Relaxed structures: LiNbO2

A uniaxial stress strained LiNbO2 along [11-20]. Positive strain is tensile. The atoms and the rest of the lattice relaxed, so that the only stress is the imposed one.

LiNbO2 (P63/mmc), relaxed in MS0 (VASP):
{"group": "P6_3/mmc", "cell": {"a": 2.9, "c": 10.381}, "sites": [["Li", "2a", 0, 0, 0], ["Nb", "2c", "1/3", "2/3", 0.25], ["O", "4f", "1/3", "2/3", 0.6225]]}

LiNbO2 (P63/mmc), -1% uniaxial strain along [11-20], relaxed in r2SCAN (our DFT code):
{"group": "Cmcm", "cell": {"a": 2.874, "b": 5.042, "c": 10.448}, "sites": [["Li", "4a", 0, 0, 0], ["Nb", "4c", 0, 0.3318, 0.25], ["O", "8f", 0, 0.3351, 0.623]]}

LiNbO2 (P63/mmc), -1% uniaxial strain along [11-20], relaxed in PBEsol (our DFT code):
{"group": "Cmcm", "cell": {"a": 2.863, "b": 5.022, "c": 10.406}, "sites": [["Li", "4a", 0, 0, 0], ["Nb", "4c", 0, 0.332, 0.25], ["O", "8f", 0, 0.3349, 0.6232]]}

LiNbO2 (P63/mmc), -1% uniaxial strain along [11-20], relaxed in r2SCAN+D3(BJ)-ATM (our DFT code):
{"group": "Cmcm", "cell": {"a": 2.867, "b": 5.03, "c": 10.392}, "sites": [["Li", "4a", 0, 0, 0], ["Nb", "4c", 0, 0.3318, 0.25], ["O", "8f", 0, 0.335, 0.6224]]}

LiNbO2 (P63/mmc), -1% uniaxial strain along [11-20], relaxed in MS0 (VASP):
{"group": "Cmcm", "cell": {"a": 2.871, "b": 5.037, "c": 10.394}, "sites": [["Li", "4a", 0, 0, 0], ["Nb", "4c", 0, 0.3313, 0.25], ["O", "8f", 0, 0.3355, 0.6224]]}

LiNbO2 (P63/mmc), -2% uniaxial strain along [11-20], relaxed in r2SCAN (our DFT code):
{"group": "Cmcm", "cell": {"a": 2.845, "b": 5.056, "c": 10.462}, "sites": [["Li", "4a", 0, 0, 0], ["Nb", "4c", 0, 0.3303, 0.25], ["O", "8f", 0, 0.3368, 0.6229]]}

LiNbO2 (P63/mmc), -2% uniaxial strain along [11-20], relaxed in PBEsol (our DFT code):
{"group": "Cmcm", "cell": {"a": 2.834, "b": 5.036, "c": 10.421}, "sites": [["Li", "4a", 0, 0, 0], ["Nb", "4c", 0, 0.3309, 0.25], ["O", "8f", 0, 0.3364, 0.6231]]}

LiNbO2 (P63/mmc), -2% uniaxial strain along [11-20], relaxed in r2SCAN+D3(BJ)-ATM (our DFT code):
{"group": "Cmcm", "cell": {"a": 2.839, "b": 5.043, "c": 10.406}, "sites": [["Li", "4a", 0, 0, 0], ["Nb", "4c", 0, 0.3304, 0.25], ["O", "8f", 0, 0.3366, 0.6223]]}

LiNbO2 (P63/mmc), -2% uniaxial strain along [11-20], relaxed in MS0 (VASP):
{"group": "Cmcm", "cell": {"a": 2.842, "b": 5.051, "c": 10.407}, "sites": [["Li", "4a", 0, 0, 0], ["Nb", "4c", 0, 0.3293, 0.25], ["O", "8f", 0, 0.3377, 0.6223]]}

LiNbO2 (P63/mmc), -3% uniaxial strain along [11-20], relaxed in r2SCAN (our DFT code):
{"group": "Cmcm", "cell": {"a": 2.816, "b": 5.07, "c": 10.477}, "sites": [["Li", "4a", 0, 0, 0], ["Nb", "4c", 0, 0.3288, 0.25], ["O", "8f", 0, 0.3385, 0.6228]]}

LiNbO2 (P63/mmc), -3% uniaxial strain along [11-20], relaxed in PBEsol (our DFT code):
{"group": "Cmcm", "cell": {"a": 2.805, "b": 5.049, "c": 10.437}, "sites": [["Li", "4a", 0, 0, 0], ["Nb", "4c", 0, 0.3298, 0.25], ["O", "8f", 0, 0.3378, 0.623]]}

LiNbO2 (P63/mmc), -3% uniaxial strain along [11-20], relaxed in r2SCAN+D3(BJ)-ATM (our DFT code):
{"group": "Cmcm", "cell": {"a": 2.81, "b": 5.057, "c": 10.422}, "sites": [["Li", "4a", 0, 0, 0], ["Nb", "4c", 0, 0.3293, 0.25], ["O", "8f", 0, 0.338, 0.6222]]}

LiNbO2 (P63/mmc), -3% uniaxial strain along [11-20], relaxed in MS0 (VASP):
{"group": "Cmcm", "cell": {"a": 2.813, "b": 5.066, "c": 10.423}, "sites": [["Li", "4a", 0, 0, 0], ["Nb", "4c", 0, 0.3273, 0.25], ["O", "8f", 0, 0.3398, 0.6222]]}

LiNbO2 (P63/mmc), -3% uniaxial strain along [11-20], other dimensions held, relaxed in r2SCAN (our DFT code):
{"group": "Cmcm", "cell": {"a": 2.816, "b": 5.029, "c": 10.436}, "sites": [["Li", "4a", 0, 0, 0], ["Nb", "4c", 0, 0.3304, 0.25], ["O", "8f", 0, 0.3368, 0.6222]]}

LiNbO2 (P63/mmc), -3% uniaxial strain along [11-20], other dimensions held, relaxed in PBEsol (our DFT code):
{"group": "Cmcm", "cell": {"a": 2.805, "b": 5.009, "c": 10.392}, "sites": [["Li", "4a", 0, 0, 0], ["Nb", "4c", 0, 0.3311, 0.25], ["O", "8f", 0, 0.3364, 0.6223]]}

LiNbO2 (P63/mmc), -3% uniaxial strain along [11-20], other dimensions held, relaxed in r2SCAN+D3(BJ)-ATM (our DFT code):
{"group": "Cmcm", "cell": {"a": 2.81, "b": 5.017, "c": 10.379}, "sites": [["Li", "4a", 0, 0, 0], ["Nb", "4c", 0, 0.3308, 0.25], ["O", "8f", 0, 0.3364, 0.6215]]}

LiNbO2 (P63/mmc), -3% uniaxial strain along [11-20], other dimensions held, relaxed in MS0 (VASP):
{"group": "Cmcm", "cell": {"a": 2.813, "b": 5.024, "c": 10.381}, "sites": [["Li", "4a", 0, 0, 0], ["Nb", "4c", 0, 0.3295, 0.25], ["O", "8f", 0, 0.3376, 0.6215]]}
